Relaxed structures from a DFT study of Sb on Dy's site in Dy2O3 (Ia-3)

They can include metastable forms and reference structures, such as a clean host or a free molecule. Learned potentials proposed many of the starting structures, and made any amorphous part.

A periodic cell (Dy31O48Sb, charge -1, atomic moments summing to 0.6 μB), relaxed in r2SCAN:
80
Lattice="0 0 -10.5989 0 10.5989 0 10.5989 0 0" pbc="T T T"
Dy 5.297 0.007 -10.591
Dy 0.006 5.296 -10.589
Dy 5.301 5.305 -10.591
Dy 2.674 8.275 -10.551
O 1.509 6.627 -9.55
O 3.784 1.368 -9.547
O 6.777 3.941 -9.544
O 9.033 9.192 -9.405
O 9.381 1.598 -9.163
O 1.049 3.784 -9.229
O 6.35 6.799 -9.222
O 4.297 9.108 -9.212
O 6.627 1.046 -9.088
O 3.929 4.256 -9.103
O 9.224 6.324 -9.105
O 1.434 9.381 -8.998
Dy 5.281 2.647 -8.285
Dy -0.001 7.931 -8.245
Dy 2.966 10.579 -7.96
Dy 8.276 0.045 -7.923
Dy 2.312 5.281 -7.95
Dy 7.608 5.299 -7.948
Dy 10.579 2.637 -7.631
Dy 5.314 7.956 -7.597
O 1.369 1.049 -6.813
O 9.227 4.264 -6.785
O 3.935 6.341 -6.797
O 6.671 9.559 -6.773
O 4.257 1.493 -6.669
O 6.343 3.799 -6.662
O 1.054 6.777 -6.655
O 9.557 9.104 -6.638
O 9.109 1.384 -6.3
O 1.494 3.928 -6.34
O 6.805 6.67 -6.334
O 3.812 9.226 -6.332
Dy 0.008 0.006 -5.301
Dy 5.306 0.006 -5.297
Dy 2.648 2.312 -5.316
Dy 7.958 3 -5.283
Dy 0.007 5.299 -5.291
Dy 5.302 5.301 -5.295
Dy 2.65 7.607 -5.297
Dy 7.958 8.301 -5.292
O 3.801 3.935 -4.254
O 1.491 9.223 -4.274
O 6.8 1.375 -4.249
O 9.11 6.684 -4.245
O 1.048 1.508 -3.97
O 9.561 3.824 -3.926
O 4.263 6.805 -3.926
O 6.353 9.108 -3.913
O 3.943 1.054 -3.82
O 6.672 4.263 -3.793
O 1.376 6.349 -3.798
O 9.227 9.569 -3.812
Dy 5.301 2.649 -2.989
Dy 10.594 7.97 -2.975
Dy 2.354 10.597 -2.667
Dy 3.001 5.315 -2.64
Dy 8.303 5.304 -2.639
Dy 7.623 10.594 -2.627
Dy 0.047 2.674 -2.321
Dy 5.306 7.957 -2.295
O 9.193 1.193 -1.566
O 1.385 4.298 -1.489
O 6.685 6.351 -1.489
O 3.96 9.557 -1.492
O 6.325 1.491 -1.374
O 4.265 3.811 -1.37
O 9.57 6.786 -1.371
O 1.193 9.032 -1.405
O 1.601 1.433 -1.216
O 9.106 3.958 -1.039
O 3.826 6.671 -1.036
O 6.787 9.226 -1.027
Sb 10.369 10.367 -0.23
Dy 7.931 2.352 0.001
Dy 2.638 2.966 -0.018
Dy 7.971 7.622 -0.003
